Relaxed structures: Cd2SeTe

Biaxial strain was applied to Cd2SeTe in the (0001) plane. Positive strain is tensile. Indices refer to the conventional cell of the ordered crystal (R3m). On the cubic axes of the simpler crystal in which Se and Te aren't told apart, (0001) is of the type {111}. The atoms and the rest of the lattice relaxed, so that the only stress is the imposed one.

Cd2SeTe (R3m), -2% biaxial strain in the (0001) plane, relaxed in PBE:
{"group": "R3m", "cell": {"a": 4.442, "c": 22.557}, "sites": [["Cd", "3a", 0, 0, 0.5038], ["Cd", "3a", 0, 0, 0.9937], ["Se", "3a", 0, 0, 0.8753], ["Te", "3a", 0, 0, 0.3772]]}

Cd2SeTe (R3m), -1% biaxial strain in the (0001) plane, relaxed in PBE:
{"group": "R3m", "cell": {"a": 4.488, "c": 22.377}, "sites": [["Cd", "3a", 0, 0, 0.0057], ["Cd", "3a", 0, 0, 0.4957], ["Se", "3a", 0, 0, 0.1252], ["Te", "3a", 0, 0, 0.6234]]}

Cd2SeTe (R3m), +1% biaxial strain in the (0001) plane, relaxed in PBE:
{"group": "R3m", "cell": {"a": 4.578, "c": 22.027}, "sites": [["Cd", "3a", 0, 0, 0.0045], ["Cd", "3a", 0, 0, 0.4946], ["Se", "3a", 0, 0, 0.1262], ["Te", "3a", 0, 0, 0.6246]]}

Cd2SeTe (R3m), +2% biaxial strain in the (0001) plane, relaxed in PBE:
{"group": "R3m", "cell": {"a": 4.624, "c": 21.858}, "sites": [["Cd", "3a", 0, 0, 0.0039], ["Cd", "3a", 0, 0, 0.4942], ["Se", "3a", 0, 0, 0.1267], ["Te", "3a", 0, 0, 0.6252]]}

Cd2SeTe (R3m), +2% biaxial strain in the (0001) plane, other dimensions held, relaxed in PBE:
{"group": "R3m", "cell": {"a": 4.624, "c": 22.2}, "sites": [["Cd", "3a", 0, 0, 0.0044], ["Cd", "3a", 0, 0, 0.4948], ["Se", "3a", 0, 0, 0.126], ["Te", "3a", 0, 0, 0.6248]]}
